Pd4Cu3Ga (I4/mmm)

This crystal was built from Pd4Cu3Ge (I4/mmm) by replacing Ge by Ga.

Method
r2SCAN: meta-GGA DFT (VASP), gave the structure
PET-MAD-S 1.6: machine-learned potential, relaxed for itself

Computing times, on virtual CPUs of a shared Intel Xeon server
Method | k-points | One run
r2SCAN (VASP) | 10×10×10 | not given
r2SCAN (GPAW) | 10×10×10 | 13 min on 8 CPUs
PET-MAD-S 1.6 | n/a | under 1 s on 1 CPU
One run is the wall time to compute the 8-atom cell from scratch, at fixed geometry with those k-points, plus any analysis of its bands, orbitals and charges, which differs between methods.

The density of states is a broadened average over interpolated bands, and can be 20% or more from the value at the Fermi level itself.

Structure
{"space_group": "I4/mmm (No. 139)", "abc_angstrom": [4.244, 4.244, 11.948], "angles": [90, 90, 90], "sites": [["Cu", "2a", 0, 0, 0], ["Cu", "4e", 0, 0, 0.2481], ["Ga", "2b", 0, 0, 0.5], ["Pd", "8g", 0, 0.5, 0.1241]]}

Properties
Property | Method and value
Formation energy (eV/atom) | r2SCAN gives −0.355, PET-MAD-S 1.6 gives −0.332
Volume per atom (Å³) | r2SCAN gives 13.45, PET-MAD-S 1.6 gives 13.43
Bulk modulus (GPa) | PET-MAD-S 1.6 gives 142
Density of states at E_F (states/eV per atom) | r2SCAN gives 0.24

It has no band gap in r2SCAN, and the states at the Fermi level are mainly Pd d and Cu d.

Stability
At 0 K, PET-MAD-S 1.6 finds no imaginary vibration in a supercell of 64 atoms.